Relaxed structures: MgCd2Hg2Te5

In MgCd2Hg2Te5, every Cd atom was replaced by Mn or Zn. Each began in the structure of MgCd2Hg2Te5, and the atoms and the lattice relaxed within its symmetry.

MgCd2Hg2Te5 (Imm2), relaxed in r2SCAN50 (our DFT code):
{"group": "Imm2", "cell": {"a": 4.581, "b": 4.581, "c": 32.347}, "sites": [["Cd", "2b", 0, 0.5, 0.5996], ["Cd", "2b", 0, 0.5, 0.8008], ["Hg", "2b", 0, 0.5, 0.2002], ["Hg", "2b", 0, 0.5, 0.9991], ["Mg", "2b", 0, 0.5, 0.4002], ["Te", "2a", 0, 0, 0.1501], ["Te", "2a", 0, 0, 0.3515], ["Te", "2a", 0, 0, 0.5492], ["Te", "2a", 0, 0, 0.7503], ["Te", "2a", 0, 0, 0.9488]]}

MgCd2Hg2Te5 (Imm2), relaxed in LDA (CP2K):
{"group": "Imm2", "cell": {"a": 4.573, "b": 4.575, "c": 32.122}, "sites": [["Cd", "2b", 0, 0.5, 0.1996], ["Cd", "2b", 0, 0.5, 0.4003], ["Hg", "2b", 0, 0.5, 0.0003], ["Hg", "2b", 0, 0.5, 0.7999], ["Mg", "2b", 0, 0.5, 0.5998], ["Te", "2a", 0, 0, 0.1492], ["Te", "2a", 0, 0, 0.3503], ["Te", "2a", 0, 0, 0.5509], ["Te", "2a", 0, 0, 0.7496], ["Te", "2a", 0, 0, 0.9502]]}

MgMn2Hg2Te5 (Imm2), spin-polarized, not the ground state, relaxed in r2SCAN50 (our DFT code):
{"group": "Imm2", "cell": {"a": 4.567, "b": 4.567, "c": 32.072}, "sites": [["Hg", "2b", 0, 0.5, 0.2002], ["Hg", "2b", 0, 0.5, 0.9998], ["Mg", "2b", 0, 0.5, 0.3997], ["Mn", "2b", 0, 0.5, 0.6], ["Mn", "2b", 0, 0.5, 0.8004], ["Te", "2a", 0, 0, 0.1492], ["Te", "2a", 0, 0, 0.3501], ["Te", "2a", 0, 0, 0.5507], ["Te", "2a", 0, 0, 0.7511], ["Te", "2a", 0, 0, 0.9489]]}

MgZn2Hg2Te5 (Imm2), relaxed in HSE06 (our DFT code):
{"group": "Imm2", "cell": {"a": 4.499, "b": 4.506, "c": 31.959}, "sites": [["Hg", "2a", 0, 0, 0.7997], ["Hg", "2a", 0, 0, 0.998], ["Mg", "2a", 0, 0, 0.6026], ["Te", "2b", 0, 0.5, 0.1544], ["Te", "2b", 0, 0.5, 0.3532], ["Te", "2b", 0, 0.5, 0.5516], ["Te", "2b", 0, 0.5, 0.7464], ["Te", "2b", 0, 0.5, 0.9447], ["Zn", "2a", 0, 0, 0.2005], ["Zn", "2a", 0, 0, 0.3989]]}

MgZn2Hg2Te5 (Imm2), relaxed in r2SCAN50 (our DFT code):
{"group": "Imm2", "cell": {"a": 4.453, "b": 4.46, "c": 31.689}, "sites": [["Hg", "2a", 0, 0, 0.7998], ["Hg", "2a", 0, 0, 0.9978], ["Mg", "2a", 0, 0, 0.6024], ["Te", "2b", 0, 0.5, 0.1544], ["Te", "2b", 0, 0.5, 0.353], ["Te", "2b", 0, 0.5, 0.5511], ["Te", "2b", 0, 0.5, 0.7469], ["Te", "2b", 0, 0.5, 0.9449], ["Zn", "2a", 0, 0, 0.2008], ["Zn", "2a", 0, 0, 0.3989]]}

MgZn2Hg2Te5 (Imm2), relaxed in LDA (CP2K):
{"group": "Imm2", "cell": {"a": 4.429, "b": 4.44, "c": 31.515}, "sites": [["Hg", "2a", 0, 0, 0.7998], ["Hg", "2a", 0, 0, 0.9971], ["Mg", "2a", 0, 0, 0.6029], ["Te", "2b", 0, 0.5, 0.1558], ["Te", "2b", 0, 0.5, 0.3537], ["Te", "2b", 0, 0.5, 0.551], ["Te", "2b", 0, 0.5, 0.7463], ["Te", "2b", 0, 0.5, 0.9437], ["Zn", "2a", 0, 0, 0.2012], ["Zn", "2a", 0, 0, 0.3986]]}

MgMn2Hg2Te5 (Imm2), held on the lattice of MgCd2Hg2Te5, spin-polarized, relaxed in HSE06 (our DFT code):
{"group": "Imm2", "cell": {"a": 4.635, "b": 4.635, "c": 32.6}, "sites": [["Hg", "2a", 0, 0, 0.7998], ["Hg", "2a", 0, 0, 0.9997], ["Mg", "2a", 0, 0, 0.601], ["Mn", "2a", 0, 0, 0.1998], ["Mn", "2a", 0, 0, 0.3998], ["Te", "2b", 0, 0.5, 0.1511], ["Te", "2b", 0, 0.5, 0.3516], ["Te", "2b", 0, 0.5, 0.5514], ["Te", "2b", 0, 0.5, 0.748], ["Te", "2b", 0, 0.5, 0.9478]]}

MgMn2Hg2Te5 (Imm2), held on the lattice of MgCd2Hg2Te5, spin-polarized, relaxed in r2SCAN50 (our DFT code):
{"group": "Imm2", "cell": {"a": 4.581, "b": 4.581, "c": 32.342}, "sites": [["Hg", "2b", 0, 0.5, 0.2001], ["Hg", "2b", 0, 0.5, 0.9998], ["Mg", "2b", 0, 0.5, 0.3998], ["Mn", "2b", 0, 0.5, 0.6], ["Mn", "2b", 0, 0.5, 0.8003], ["Te", "2a", 0, 0, 0.1493], ["Te", "2a", 0, 0, 0.3501], ["Te", "2a", 0, 0, 0.5507], ["Te", "2a", 0, 0, 0.751], ["Te", "2a", 0, 0, 0.949]]}
